Relaxed structures: RaF2

Films of RaF2 with (110) faces were cut to different thicknesses. Each has the bulk's composition, and bare surfaces. The in-plane lattice was held at the bulk's, and all atoms relaxed.

RaF2 (Fm-3m), relaxed in r2SCAN+D4+SOC:
{"group": "Fm-3m", "cell": {"a": 6.371}, "sites": [["F", "8c", 0.25, 0.25, 0.25], ["Ra", "4a", 0, 0, 0]]}

The (110) surface of RaF2 (Fm-3m), 4.5 Å film, relaxed in HSE06:
6
Lattice="4.5256 0 0 0 6.4002 0 0 0 15.2381" pbc="T T F"
F 0 1.716 6.556
F 0 4.684 6.556
Ra 2.263 3.2 6.731
Ra 0 0 8.507
F 2.263 1.484 8.682
F 2.263 4.916 8.682

The (110) surface of RaF2 (Fm-3m), 4.5 Å film, relaxed in PBEsol:
6
Lattice="4.4762 0 0 0 6.3303 0 0 0 15.2381" pbc="T T F"
F 0 1.691 6.563
F 0 4.639 6.563
Ra 2.238 3.165 6.733
Ra 0 0 8.505
F 2.238 1.474 8.675
F 2.238 4.856 8.675

The (110) surface of RaF2 (Fm-3m), 4.5 Å film, relaxed in r2SCAN:
6
Lattice="4.5192 0 0 0 6.3912 0 0 0 15.2381" pbc="T T F"
F 0 1.708 6.558
F 0 4.684 6.558
Ra 2.26 3.196 6.714
Ra 0 0 8.524
F 2.26 1.488 8.68
F 2.26 4.903 8.68

The (110) surface of RaF2 (Fm-3m), 4.5 Å film, relaxed in r2SCAN+D4+SOC:
6
Lattice="4.5053 0 0 0 6.3714 0 0 0 15.2381" pbc="T T F"
F 0 1.698 6.559
F 0 4.673 6.559
Ra 2.253 3.186 6.709
Ra 0 0 8.529
F 2.253 1.487 8.679
F 2.253 4.884 8.679

The (110) surface of RaF2 (Fm-3m), 6.7 Å film, relaxed in HSE06:
9
Lattice="4.5256 0 0 0 6.4002 0 0 0 17.4762" pbc="T T F"
F 0 1.727 6.588
Ra 2.263 3.2 6.59
F 0 4.673 6.588
Ra 0 0 8.738
F 2.263 1.639 8.738
F 2.263 4.761 8.738
F 0 1.727 10.888
Ra 2.263 3.2 10.886
F 0 4.673 10.888

The (110) surface of RaF2 (Fm-3m), 6.7 Å film, relaxed in PBEsol:
9
Lattice="4.4762 0 0 0 6.3303 0 0 0 17.4762" pbc="T T F"
F 0 1.703 6.611
Ra 2.238 3.165 6.609
F 0 4.627 6.611
Ra 0 0 8.738
F 2.238 1.623 8.738
F 2.238 4.707 8.738
F 0 1.703 10.865
Ra 2.238 3.165 10.867
F 0 4.627 10.865

The (110) surface of RaF2 (Fm-3m), 6.7 Å film, relaxed in r2SCAN:
9
Lattice="4.5192 0 0 0 6.3912 0 0 0 17.4762" pbc="T T F"
F 0 1.721 6.592
Ra 2.26 3.196 6.585
F 0 4.67 6.592
Ra 0 0 8.738
F 2.26 1.639 8.738
F 2.26 4.753 8.738
F 0 1.721 10.884
Ra 2.26 3.196 10.891
F 0 4.67 10.884

The (110) surface of RaF2 (Fm-3m), 6.7 Å film, relaxed in r2SCAN+D4+SOC:
9
Lattice="4.5053 0 0 0 6.3714 0 0 0 17.4762" pbc="T T F"
F 0 1.713 6.594
Ra 2.253 3.186 6.584
F 0 4.658 6.594
Ra 0 0 8.738
F 2.253 1.637 8.738
F 2.253 4.734 8.738
F 0 1.713 10.882
Ra 2.253 3.186 10.892
F 0 4.658 10.882

The (110) surface of RaF2 (Fm-3m), 9.0 Å film, relaxed in HSE06:
12
Lattice="4.5256 0 0 0 6.4002 0 0 0 19.7142" pbc="T T F"
F 0 1.726 6.557
Ra 2.263 3.2 6.628
F 0 4.674 6.557
Ra 0 0 8.63
F 2.263 1.616 8.74
F 2.263 4.785 8.74
F 0 1.585 10.974
F 0 4.816 10.974
Ra 2.263 3.2 11.084
Ra 0 0 13.086
F 2.263 1.474 13.158
F 2.263 4.927 13.158

The (110) surface of RaF2 (Fm-3m), 9.0 Å film, relaxed in PBEsol:
12
Lattice="4.4762 0 0 0 6.3303 0 0 0 19.7142" pbc="T T F"
F 0 1.702 6.593
F 0 4.628 6.593
Ra 2.238 3.165 6.661
Ra 0 0 8.649
F 2.238 1.601 8.755
F 2.238 4.73 8.755
F 0 1.564 10.959
F 0 4.766 10.959
Ra 2.238 3.165 11.066
Ra 0 0 13.053
F 2.238 1.463 13.122
F 2.238 4.868 13.122

The (110) surface of RaF2 (Fm-3m), 9.0 Å film, relaxed in r2SCAN:
12
Lattice="4.5192 0 0 0 6.3912 0 0 0 19.7142" pbc="T T F"
F 0 1.721 6.562
Ra 2.26 3.196 6.621
F 0 4.671 6.562
Ra 0 0 8.641
F 2.26 1.616 8.743
F 2.26 4.775 8.743
F 0 1.58 10.971
F 0 4.811 10.971
Ra 2.26 3.196 11.073
Ra 0 0 13.093
F 2.26 1.475 13.153
F 2.26 4.916 13.153

The (110) surface of RaF2 (Fm-3m), 9.0 Å film, relaxed in r2SCAN+D4+SOC:
12
Lattice="4.5053 0 0 0 6.3714 0 0 0 19.7142" pbc="T T F"
F 0 1.713 6.565
Ra 2.253 3.186 6.621
F 0 4.658 6.565
Ra 0 0 8.644
F 2.253 1.613 8.744
F 2.253 4.759 8.744
F 0 1.573 10.97
F 0 4.799 10.97
Ra 2.253 3.186 11.07
Ra 0 0 13.093
F 2.253 1.472 13.149
F 2.253 4.899 13.149

The (110) surface of RaF2 (Fm-3m), 11.2 Å film, relaxed in HSE06:
15
Lattice="4.5256 0 0 0 6.4002 0 0 0 21.9523" pbc="T T F"
F 0 1.727 6.554
Ra 2.263 3.2 6.59
F 0 4.673 6.554
Ra 0 0 8.656
F 2.263 1.617 8.709
F 2.263 4.783 8.709
F 0 1.599 10.976
Ra 2.263 3.2 10.976
F 0 4.801 10.976
F 2.263 1.617 13.243
F 2.263 4.783 13.243
Ra 0 0 13.297
F 0 1.727 15.399
Ra 2.263 3.2 15.362
F 0 4.673 15.399

The (110) surface of RaF2 (Fm-3m), 11.2 Å film, relaxed in PBEsol:
15
Lattice="4.4762 0 0 0 6.3303 0 0 0 21.9523" pbc="T T F"
F 0 1.703 6.602
Ra 2.238 3.165 6.635
F 0 4.627 6.602
Ra 0 0 8.684
F 2.238 1.6 8.735
F 2.238 4.73 8.735
F 0 1.58 10.976
Ra 2.238 3.165 10.976
F 0 4.751 10.976
F 2.238 1.6 13.218
F 2.238 4.73 13.218
Ra 0 0 13.268
Ra 2.238 3.165 15.318
F 0 1.703 15.35
F 0 4.627 15.35

The (110) surface of RaF2 (Fm-3m), 11.2 Å film, relaxed in r2SCAN:
15
Lattice="4.5192 0 0 0 6.3912 0 0 0 21.9523" pbc="T T F"
F 0 1.721 6.561
Ra 2.26 3.196 6.587
F 0 4.67 6.561
Ra 0 0 8.665
F 2.26 1.616 8.713
F 2.26 4.775 8.713
F 0 1.595 10.976
Ra 2.26 3.196 10.976
F 0 4.797 10.976
F 2.26 1.616 13.239
F 2.26 4.775 13.239
Ra 0 0 13.287
F 0 1.721 15.391
Ra 2.26 3.196 15.365
F 0 4.67 15.391

The (110) surface of RaF2 (Fm-3m), 11.2 Å film, relaxed in r2SCAN+D4+SOC:
15
Lattice="4.5053 0 0 0 6.3714 0 0 0 21.9523" pbc="T T F"
F 0 1.713 6.568
Ra 2.253 3.186 6.59
F 0 4.658 6.568
Ra 0 0 8.671
F 2.253 1.613 8.716
F 2.253 4.759 8.716
F 0 1.589 10.976
Ra 2.253 3.186 10.976
F 0 4.782 10.976
F 2.253 1.613 13.236
F 2.253 4.759 13.236
Ra 0 0 13.282
F 0 1.713 15.385
Ra 2.253 3.186 15.362
F 0 4.658 15.385
